Computed properties of Pb2BeSSe2 (Imm2)

Pb2BeSSe2 was built from Pb2CdSSe2 (Imm2; itself made from PbSe by substitution) by replacing Cd by Mg, then replacing Mg by Be.

How was it computed?
PBEsol: plane-wave DFT (our DFT code), gave the structure
LDA: plane-wave DFT (GPAW), relaxed for itself

Computing times, on virtual CPUs of a shared AMD EPYC server
Method | k-points | One run
PBEsol (our DFT code) | 6×6×6 | 34 s on 1 CPU
LDA (GPAW) | 6×6×6 | not given
TM (VASP) | 6×6×6 | not given
HSEsol+SOC (our DFT code) | 4×4×4 | 3.3 min on 4 CPUs
One run is the wall time to compute the 6-atom cell from scratch, at fixed geometry with those k-points, plus any analysis of its bands, orbitals and charges, which differs between methods. Semilocal runs correct the energies, forces and stresses of HSEsol+SOC (our DFT code) for a coarse k-mesh, and a single run's time leaves them out.

A machine-learned potential finds that this structure, once disturbed, distorts and gains at least 120 meV per atom. The formation energy's elemental references include the S8 molecule.

Where are the atoms?
data_Pb2BeSSe2
_symmetry_space_group_name_H-M 'Imm2'
_symmetry_Int_Tables_number 44
_cell_length_a 3.738
_cell_length_b 5.803
_cell_length_c 12.483
_cell_angle_alpha 90
_cell_angle_beta 90
_cell_angle_gamma 90
loop_
_atom_site_label
_atom_site_fract_x
_atom_site_fract_y
_atom_site_fract_z
S1 0 0.5 0.2863
Se1 0 0.5 0.0429
Se2 0.5 0 0.1643
Be1 0 0 0.6773
Pb1 0 0 0.9901
Pb2 0 0 0.339

Be has 2 S at 2.31 and 4 Se at 2.51 to 2.91 Å; Pb has 2 S at 2.97 to 3.16 and 4 Se at 2.87 to 3.16 Å.

What does the calculation predict?
Method | Formation energy (eV/atom) | Volume per atom (Å³) | Highest TO phonon at Γ (cm⁻¹)
PBEsol | −0.364 | 22.56 | 303
LDA | −0.385 | 21.88 | n/a

It has no band gap in PBEsol. It has none in HSEsol+SOC either. r2SCAN in the program GPAW has no result, as its relaxation didn't settle in 14 steps. The hybrid HSE06 in our DFT code has no result, as its relaxation didn't settle in 14 steps.

What is known of its stability?
At 0 K, PBEsol finds it unstable, with imaginary vibration at the zone centre (down to 263i cm⁻¹).